Relaxed structures: MnFeGe2

Biaxial strain was applied to MnFeGe2 in the (100) plane. Positive strain is tensile. The atoms and the rest of the lattice relaxed, so that the only stress is the imposed one.

MnFeGe2 (P4/mmm), spin-polarized, relaxed in PBEsol (GPAW):
{"group": "P4/mmm", "cell": {"a": 2.88, "c": 5.76}, "sites": [["Fe", "1b", 0, 0, 0.5], ["Ge", "2h", 0.5, 0.5, 0.2509], ["Mn", "1a", 0, 0, 0]]}

MnFeGe2 (P4/mmm), spin-polarized, relaxed in N12 (VASP):
{"group": "P4/mmm", "cell": {"a": 2.866, "c": 5.728}, "sites": [["Fe", "1b", 0, 0, 0.5], ["Ge", "2h", 0.5, 0.5, 0.2503], ["Mn", "1a", 0, 0, 0]]}

MnFeGe2 (P4/mmm), -0.75% biaxial strain in the (100) plane, spin-polarized, relaxed in PBEsol (GPAW):
{"group": "Pmmm", "cell": {"a": 2.858, "b": 2.899, "c": 5.717}, "sites": [["Fe", "1c", 0, 0, 0.5], ["Ge", "2t", 0.5, 0.5, 0.2506], ["Mn", "1a", 0, 0, 0]]}

MnFeGe2 (P4/mmm), -0.75% biaxial strain in the (100) plane, spin-polarized, relaxed in N12 (VASP):
{"group": "Pmmm", "cell": {"a": 2.844, "b": 2.884, "c": 5.683}, "sites": [["Fe", "1c", 0, 0, 0.5], ["Ge", "2t", 0.5, 0.5, 0.2501], ["Mn", "1a", 0, 0, 0]]}

MnFeGe2 (P4/mmm), -0.75% biaxial strain in the (100) plane, spin-polarized, relaxed in r2SCAN (VASP) (doubtful):
{"group": "Pmmm", "cell": {"a": 2.902, "b": 3.008, "c": 6.238}, "sites": [["Fe", "1c", 0, 0, 0.5], ["Ge", "2t", 0.5, 0.5, 0.2775], ["Mn", "1a", 0, 0, 0]]}

MnFeGe2 (P4/mmm), -1.5% biaxial strain in the (100) plane, spin-polarized, relaxed in PBEsol (GPAW):
{"group": "Pmmm", "cell": {"a": 2.837, "b": 2.919, "c": 5.674}, "sites": [["Fe", "1c", 0, 0, 0.5], ["Ge", "2t", 0.5, 0.5, 0.2505], ["Mn", "1a", 0, 0, 0]]}

MnFeGe2 (P4/mmm), -1.5% biaxial strain in the (100) plane, spin-polarized, relaxed in N12 (VASP):
{"group": "Pmmm", "cell": {"a": 2.823, "b": 2.903, "c": 5.64}, "sites": [["Fe", "1c", 0, 0, 0.5], ["Ge", "2t", 0.5, 0.5, 0.2501], ["Mn", "1a", 0, 0, 0]]}

MnFeGe2 (P4/mmm), -1.5% biaxial strain in the (100) plane, spin-polarized, relaxed in r2SCAN (VASP) (doubtful):
{"group": "Pmmm", "cell": {"a": 2.88, "b": 3.326, "c": 6.191}, "sites": [["Fe", "1c", 0, 0, 0.5], ["Ge", "2t", 0.5, 0.5, 0.2757], ["Mn", "1a", 0, 0, 0]]}

MnFeGe2 (P4/mmm), -2.25% biaxial strain in the (100) plane, spin-polarized, relaxed in PBEsol (GPAW):
{"group": "Pmmm", "cell": {"a": 2.815, "b": 2.941, "c": 5.631}, "sites": [["Fe", "1c", 0, 0, 0.5], ["Ge", "2t", 0.5, 0.5, 0.2503], ["Mn", "1a", 0, 0, 0]]}

MnFeGe2 (P4/mmm), -2.25% biaxial strain in the (100) plane, spin-polarized, relaxed in r2SCAN (VASP) (doubtful):
{"group": "Pmmm", "cell": {"a": 2.858, "b": 3.403, "c": 6.144}, "sites": [["Fe", "1c", 0, 0, 0.5], ["Ge", "2t", 0.5, 0.5, 0.2742], ["Mn", "1a", 0, 0, 0]]}

MnFeGe2 (P4/mmm), -2.25% biaxial strain in the (100) plane, other dimensions held, spin-polarized, relaxed in PBEsol (GPAW):
{"group": "Pmmm", "cell": {"a": 2.815, "b": 2.88, "c": 5.631}, "sites": [["Fe", "1c", 0, 0, 0.5], ["Ge", "2t", 0.5, 0.5, 0.2502], ["Mn", "1a", 0, 0, 0]]}

MnFeGe2 (P4/mmm), -2.25% biaxial strain in the (100) plane, other dimensions held, spin-polarized, relaxed in N12 (VASP):
{"group": "Pmmm", "cell": {"a": 2.801, "b": 2.866, "c": 5.597}, "sites": [["Fe", "1c", 0, 0, 0.5], ["Ge", "2t", 0.5, 0.5, 0.2499], ["Mn", "1a", 0, 0, 0]]}

MnFeGe2 (P4/mmm), -2.25% biaxial strain in the (100) plane, other dimensions held, spin-polarized, relaxed in r2SCAN (VASP) (doubtful):
{"group": "Pmmm", "cell": {"a": 2.858, "b": 2.924, "c": 6.144}, "sites": [["Fe", "1c", 0, 0, 0.5], ["Ge", "2t", 0.5, 0.5, 0.2767], ["Mn", "1a", 0, 0, 0]]}
